Relaxed structures: WSiC2

In WSiC2, one Si atom in 8 (site 1 of 2) was replaced by Al, Ga or Bi. All runs used one cell of 32 atoms, in which the atoms and the lattice relaxed.

Al substituting for Si (site 1 of 2) in WSiC2 (P3m1), 1 in 8, relaxed in PBEsol (VASP):
{"group": "P3m1", "cell": {"a": 6.244, "c": 11.004}, "sites": [["Al", "1a", 0, 0, 0.448], ["C", "1a", 0, 0, 0.2616], ["C", "1b", "1/3", "2/3", 0.0207], ["C", "1b", "1/3", "2/3", 0.5009], ["C", "1c", "2/3", "1/3", 0.7371], ["C", "3d", 0.1669, 0.3337, 0.7317], ["C", "3d", 0.3247, 0.1623, 0.0011], ["C", "3d", 0.3436, 0.1718, 0.5049], ["C", "3d", 0.5042, 0.0083, 0.2756], ["Si", "1b", "1/3", "2/3", 0.6765], ["Si", "3d", 0.3345, 0.1672, 0.6759], ["Si", "3d", 0.5025, 0.0051, 0.4515], ["W", "1b", "1/3", "2/3", 0.1991], ["W", "1c", "2/3", "1/3", 0.9252], ["W", "3d", 0.1741, 0.3482, 0.9213], ["W", "3d", 0.3351, 0.1675, 0.1842]]}

Ga substituting for Si (site 1 of 2) in WSiC2 (P3m1), 1 in 8, relaxed in PBEsol (VASP):
{"group": "P3m1", "cell": {"a": 6.246, "c": 11.012}, "sites": [["C", "1a", 0, 0, 0.2617], ["C", "1b", "1/3", "2/3", 0.0215], ["C", "1b", "1/3", "2/3", 0.5004], ["C", "1c", "2/3", "1/3", 0.7373], ["C", "3d", 0.1668, 0.3337, 0.7314], ["C", "3d", 0.3243, 0.1622, 0.0007], ["C", "3d", 0.3465, 0.1732, 0.5054], ["C", "3d", 0.5046, 0.0092, 0.2752], ["Ga", "1a", 0, 0, 0.4508], ["Si", "1b", "1/3", "2/3", 0.6763], ["Si", "3d", 0.3351, 0.1675, 0.6765], ["Si", "3d", 0.5024, 0.0048, 0.4508], ["W", "1b", "1/3", "2/3", 0.1996], ["W", "1c", "2/3", "1/3", 0.9256], ["W", "3d", 0.1745, 0.349, 0.9211], ["W", "3d", 0.3343, 0.1672, 0.1837]]}

Bi substituting for Si (site 1 of 2) in WSiC2 (P3m1), 1 in 8, relaxed in PBEsol (VASP):
{"group": "P3m1", "cell": {"a": 6.291, "c": 11.094}, "sites": [["Bi", "1a", 0, 0, 0.4311], ["C", "1a", 0, 0, 0.2339], ["C", "1b", "1/3", "2/3", 0.0303], ["C", "1b", "1/3", "2/3", 0.5042], ["C", "1c", "2/3", "1/3", 0.7467], ["C", "3d", 0.1679, 0.3358, 0.7317], ["C", "3d", 0.2994, 0.1497, 0.9875], ["C", "3d", 0.3633, 0.1817, 0.5147], ["C", "3d", 0.5042, 0.0085, 0.2802], ["Si", "1b", "1/3", "2/3", 0.6779], ["Si", "3d", 0.34, 0.17, 0.6864], ["Si", "3d", 0.5015, 0.0031, 0.4513], ["W", "1b", "1/3", "2/3", 0.2086], ["W", "1c", "2/3", "1/3", 0.9533], ["W", "3d", 0.1824, 0.3648, 0.9199], ["W", "3d", 0.3628, 0.1814, 0.169]]}
